Crystal record: Mg7Zn2Al2 (C2/m)

The starting structure is a calculated one from the Alexandria database (agm005569975).

How was it computed?
The geometry is from r2SCAN (VASP, 450 eV cutoff) under symmetry constraints. Single-point runs followed with the hybrid HSE06 (VASP). Values from PBEsol (VASP) and the machine-learned potential MACE-MPA-0 follow a separate relaxation.

Computing times, on virtual CPUs of a shared Intel Xeon server
Method | k-points | One run
r2SCAN (VASP) | 6×6×4 | 4.4 min on 4 CPUs
PBEsol (VASP) | 6×6×4 | 3.3 min on 1 CPU
r2SCAN+rVV10 (VASP) | 6×6×4 | 7.8 min on 4 CPUs
r2SCAN-L (VASP) | 6×6×4 | 6.4 min on 4 CPUs
HSE06 (VASP) | 6×6×4 | 11 min on 16 CPUs
MACE-MPA-0 | n/a | under 1 s on 1 CPU
One run is the wall time to compute the 11-atom cell from scratch, at fixed geometry with those k-points, plus any analysis of its bands, orbitals and charges, which differs between methods. HSE06 (VASP) takes its exact exchange from every second k-point along each axis.

HSE06 tends to make a metal's bands too wide and its moments too large, so a GGA is often nearer to measurement. The density of states is a broadened average over interpolated bands, and can be 20% or more from the value at the Fermi level itself.

Where are the atoms?
{"space_group": "C2/m (No. 12)", "abc_angstrom": [7.357, 8.224, 7.424], "angles": [90, 106.92, 90], "sites": [["Mg", "2a", 0, 0, 0], ["Mg", "4i", 0.1454, 0, 0.4145], ["Mg", "8j", 0.2088, 0.3149, 0.1821], ["Al", "4h", 0, 0.3216, 0.5], ["Zn", "4i", 0.3804, 0, 0.1802]]}

What does the calculation predict?
Formation energy (eV/atom): r2SCAN gives −0.005, PBEsol gives −0.006, MACE-MPA-0 gives −0.012
Volume per atom (Å³): r2SCAN gives 19.54, PBEsol gives 19.58, MACE-MPA-0 gives 20.11
Bulk modulus (GPa): PBEsol gives 49, MACE-MPA-0 gives 45
Density of states within 0.4 eV of E_F (states/eV per atom): r2SCAN gives 0.35, HSE06 gives 0.30, PBEsol gives 0.38
Shear modulus (GPa): PBEsol gives 20, MACE-MPA-0 gives 16
Debye temperature from elasticity (K): PBEsol gives 337, MACE-MPA-0 gives 302
Highest phonon at Γ (cm⁻¹): PBEsol gives 319, MACE-MPA-0 gives 278

It has no band gap in r2SCAN. It has none in HSE06 either.

What is known of its stability?
At 0 K, PBEsol finds no imaginary vibration at the zone centre.